Crystal record: Ti4Pt5Zn (P4/mmm)

The starting structure is a calculated one from the Alexandria database (agm003638347).

How was it computed?
The geometry is from r2SCAN (our DFT code, 500 eV cutoff) under symmetry constraints. Single-point runs followed with the hybrid HSE06 (our DFT code). Values from PBEsol (our DFT code) and the machine-learned potential SevenNet-l3i5 follow a separate relaxation.

Computing times, on virtual CPUs of a shared AMD EPYC server
Method | k-points | One run
r2SCAN (our DFT code) | 12×12×2 | 57 s on 1 CPU
r2SCAN (VASP) | 12×12×2 | not given
PBEsol (our DFT code) | 12×12×2 | 40 s on 1 CPU
r2SCAN+SOC (our DFT code) | 12×12×2 | 75 s on 2 CPUs
HSE06 (our DFT code) | 11×11×2 | 29 s on 8 CPUs
SevenNet-l3i5 | n/a | under 1 s on 1 CPU
One run is the wall time to compute the 10-atom cell from scratch, at fixed geometry with those k-points, plus any analysis of its bands, orbitals and charges, which differs between methods.

HSE06 tends to make a metal's bands too wide and its moments too large, so a GGA is often nearer to measurement. The density of states is a broadened average over interpolated bands, and can be 20% or more from the value at the Fermi level itself.

What does the calculation predict?
Property | r2SCAN | HSE06 | PBEsol | SevenNet-l3i5
Formation energy (eV/atom) | −0.922 | n/a | −0.880 | −0.844
Volume per atom (Å³) | 15.04 | n/a | 14.76 | 15.54
Bulk modulus (GPa) | n/a | n/a | 215 | 161
Density of states at E_F (states/eV per atom) | 0.85 | 0.66 | 0.87 | n/a
Shear modulus (GPa) | n/a | n/a | 92 | 39
Debye temperature from elasticity (K) | n/a | n/a | 350 | 232
Highest phonon at Γ (cm⁻¹) | n/a | n/a | 297 | 247

It has no band gap in r2SCAN, and the states at the Fermi level are mainly Ti d. It has none in HSE06 either.

What is known of its stability?
At 0 K, PBEsol finds no imaginary vibration at the zone centre.

Where are the atoms?
The crystal is tetragonal (P4/mmm). Its primitive cell in extended XYZ format, in Å:
10
Lattice="2.8155 0 0 0 2.8155 0 0 0 18.9704" pbc="T T T"
Ti 0 0 1.936
Ti 0 0 17.034
Ti 0 0 5.793
Ti 0 0 13.177
Zn 0 0 9.485
Pt 1.408 1.408 0
Pt 1.408 1.408 3.862
Pt 1.408 1.408 15.109
Pt 1.408 1.408 7.671
Pt 1.408 1.408 11.299